Monoclinic Na3Tl2InO6 from first principles

This crystal was derived from CsTlO2 (R-3m) by replacing 33.3% of the Tl by In in an ordered pattern, then replacing Cs by Na.

The geometry is from r2SCAN (our DFT code, 500 eV cutoff) under symmetry constraints. Single-point runs followed with the hybrid HSE06 (VASP). Values from PBEsol (our DFT code) follow a separate relaxation.

Computing times, on virtual CPUs of a shared AMD EPYC server
Method | k-points | One run
r2SCAN (our DFT code) | 6×6×5 | 78 s on 1 CPU
r2SCAN (GPAW) | 6×6×5 | not given
PBEsol (our DFT code) | 6×6×5 | 36 s on 1 CPU
r2SCAN+D3(BJ)-ATM (our DFT code) | 6×6×5 | 37 s on 1 CPU
TASK (VASP) | 6×6×5 | not given
HSE06 (VASP) | 4×4×3 | not given
One run is the wall time to compute the 12-atom cell from scratch, at fixed geometry with those k-points, plus any analysis of its bands, orbitals and charges, which differs between methods.

Spin-orbit coupling is left out of the properties listed below, though the crystal holds Tl.

The crystal is monoclinic (C2/m). Its primitive cell in extended XYZ format, in Å:
12
Lattice="0 5.7621 -0.0038 -4.9863 -2.8811 0.0019 0 -1.9246 5.4643" pbc="T T T"
O -4.928 -2.92 3.948
O -3.324 0.068 3.936
O -1.721 2.843 3.945
O -1.721 0.995 1.516
O -4.928 0.995 1.516
O -3.324 -1.993 1.528
Na -0.006 0 0
Na -3.324 0 0
Na -1.657 2.881 -0.002
In -3.324 1.919 2.73
Tl -1.662 -0.962 2.732
Tl -0.001 1.919 2.73

Property | r2SCAN | HSE06 | PBEsol
Band gap (eV) | 1.40 | 2.23 | 0.96
Formation energy (eV/atom) | −1.430 | n/a | −1.309
Volume per atom (Å³) | 13.08 | n/a | 13.13
Bulk modulus (GPa) | n/a | n/a | 88
Harmonic-mean electron mass (m_e) | 0.273 | n/a | 0.242
Harmonic-mean hole mass (m_e) | 1.32 | n/a | 1.26

In r2SCAN the gap is indirect; the valence edge is mainly O p. TASK in the program VASP disagrees on the harmonic-mean electron mass, giving 0.371 m_e.

At 0 K, PBEsol finds no imaginary vibration at the zone centre.